Relaxed structures: Pb2SnSSe2

In Pb2SnSSe2, every Pb atom was replaced by Ge or Cd. Each began in the structure of Pb2SnSSe2, and the atoms and the lattice relaxed within its symmetry.

Pb2SnSSe2 (P-3m1), relaxed in PBEsol (VASP):
{"group": "P-3m1", "cell": {"a": 4.231, "c": 10.372}, "sites": [["Pb", "2d", "1/3", "2/3", 0.8392], ["S", "1a", 0, 0, 0], ["Se", "2d", "1/3", "2/3", 0.3361], ["Sn", "1b", 0, 0, 0.5]]}

Pb2SnSSe2 (P-3m1), relaxed in mBEEF (VASP):
{"group": "P-3m1", "cell": {"a": 4.289, "c": 10.489}, "sites": [["Pb", "2d", "1/3", "2/3", 0.8384], ["S", "1a", 0, 0, 0], ["Se", "2d", "1/3", "2/3", 0.3359], ["Sn", "1b", 0, 0, 0.5]]}

Pb2SnSSe2 (P-3m1), relaxed in AM05 (SIESTA):
{"group": "P-3m1", "cell": {"a": 4.273, "c": 10.459}, "sites": [["Pb", "2d", "1/3", "2/3", 0.8395], ["S", "1a", 0, 0, 0], ["Se", "2d", "1/3", "2/3", 0.3356], ["Sn", "1b", 0, 0, 0.5]]}

Ge2SnSSe2 (P-3m1), unstable to distortion according to a learned potential, relaxed in PBEsol (VASP):
{"group": "P-3m1", "cell": {"a": 3.961, "c": 9.778}, "sites": [["Ge", "2d", "1/3", "2/3", 0.8521], ["S", "1a", 0, 0, 0], ["Se", "2d", "1/3", "2/3", 0.3106], ["Sn", "1b", 0, 0, 0.5]]}

Ge2SnSSe2 (P-3m1), unstable to distortion according to a learned potential, relaxed in mBEEF (VASP):
{"group": "P-3m1", "cell": {"a": 4.014, "c": 9.944}, "sites": [["Ge", "2d", "1/3", "2/3", 0.8475], ["S", "1a", 0, 0, 0], ["Se", "2d", "1/3", "2/3", 0.3136], ["Sn", "1b", 0, 0, 0.5]]}

Ge2SnSSe2 (P-3m1), unstable to distortion according to a learned potential, relaxed in AM05 (SIESTA):
{"group": "P-3m1", "cell": {"a": 4.001, "c": 9.87}, "sites": [["Ge", "2d", "1/3", "2/3", 0.8522], ["S", "1a", 0, 0, 0], ["Se", "2d", "1/3", "2/3", 0.3105], ["Sn", "1b", 0, 0, 0.5]]}

Cd2SnSSe2 (P-3m1), relaxed in PBEsol (VASP):
{"group": "P-3m1", "cell": {"a": 4.014, "c": 9.792}, "sites": [["Cd", "2d", "1/3", "2/3", 0.8483], ["S", "1a", 0, 0, 0], ["Se", "2d", "1/3", "2/3", 0.3158], ["Sn", "1b", 0, 0, 0.5]]}

Cd2SnSSe2 (P-3m1), relaxed in mBEEF (VASP):
{"group": "P-3m1", "cell": {"a": 4.065, "c": 9.95}, "sites": [["Cd", "2d", "1/3", "2/3", 0.8467], ["S", "1a", 0, 0, 0], ["Se", "2d", "1/3", "2/3", 0.3171], ["Sn", "1b", 0, 0, 0.5]]}

Cd2SnSSe2 (P-3m1), relaxed in AM05 (SIESTA):
{"group": "P-3m1", "cell": {"a": 4.029, "c": 9.759}, "sites": [["Cd", "2d", "1/3", "2/3", 0.8498], ["S", "1a", 0, 0, 0], ["Se", "2d", "1/3", "2/3", 0.312], ["Sn", "1b", 0, 0, 0.5]]}

Cd2SnSSe2 (P-3m1), held on the lattice of Pb2SnSSe2, relaxed in r2SCAN (VASP):
{"group": "P-3m1", "cell": {"a": 4.284, "c": 10.493}, "sites": [["Cd", "2d", "1/3", "2/3", 0.8467], ["S", "1a", 0, 0, 0], ["Se", "2d", "1/3", "2/3", 0.3153], ["Sn", "1b", 0, 0, 0.5]]}

Cd2SnSSe2 (P-3m1), held on the lattice of Pb2SnSSe2, relaxed in PBEsol (VASP):
{"group": "P-3m1", "cell": {"a": 4.232, "c": 10.369}, "sites": [["Cd", "2d", "1/3", "2/3", 0.8472], ["S", "1a", 0, 0, 0], ["Se", "2d", "1/3", "2/3", 0.3159], ["Sn", "1b", 0, 0, 0.5]]}

Cd2SnSSe2 (P-3m1), held on the lattice of Pb2SnSSe2, relaxed in mBEEF (VASP):
{"group": "P-3m1", "cell": {"a": 4.288, "c": 10.489}, "sites": [["Cd", "2d", "1/3", "2/3", 0.8452], ["S", "1a", 0, 0, 0], ["Se", "2d", "1/3", "2/3", 0.3179], ["Sn", "1b", 0, 0, 0.5]]}

Cd2SnSSe2 (P-3m1), held on the lattice of Pb2SnSSe2, relaxed in AM05 (SIESTA):
{"group": "P-3m1", "cell": {"a": 4.274, "c": 10.454}, "sites": [["Cd", "2d", "1/3", "2/3", 0.8487], ["S", "1a", 0, 0, 0], ["Se", "2d", "1/3", "2/3", 0.3128], ["Sn", "1b", 0, 0, 0.5]]}
